CuNi3I8 (C2/m)

The starting structure is that of NiI2 (R-3m), with 1/4 of the Ni replaced by Cu in one ordered arrangement.

The geometry is from PBE+D3(BJ) (VASP, 500 eV cutoff) under symmetry constraints.

Computing times, on virtual CPUs of a shared server
Method | k-points | One run
PBE+D3(BJ) (VASP) | 9×9×3 | 6.7 min on 16 CPUs
One run is the wall time to compute the 12-atom cell from scratch, at fixed geometry with those k-points, plus any analysis of its bands, orbitals and charges, which differs between methods.

The density of states is a broadened average over interpolated bands, and can be 20% or more from the value at the Fermi level itself. PBE+D3(BJ) often misses the gap of magnetic compounds like this one. The formation energy's elemental references include the I2 molecule. The spins were started parallel, and another order may lie lower.

Property | PBE+D3(BJ)
Formation energy (eV/atom) | −0.400
Spin moment per atom (μB) | 0.44
Volume per atom (Å³) | 27.88
Density of states within 0.4 eV of E_F (states/eV per atom) | 0.62

It has no band gap in PBE+D3(BJ), and the states at the Fermi level are mainly I p and Ni d. Local-orbital LDA in the program SIESTA disagrees on the density of states within 0.4 eV of E_F, giving 0.83 states/eV per atom.

The crystal is monoclinic, C2/m (No. 12), with a = 12.909 Å, b = 3.869 Å, c = 13.552 Å, β = 98.7°. Its sites are Ni 4i (0.0043, 0, 0.2516), 2d (0, 1/2, 1/2); Cu 2b (0, 1/2, 0); I 4i (0.3858, 0, 0.3157), 4i (0.1193, 0, 0.4366), 4i (0.6261, 0, 0.1928), 4i (0.8812, 0, 0.0699).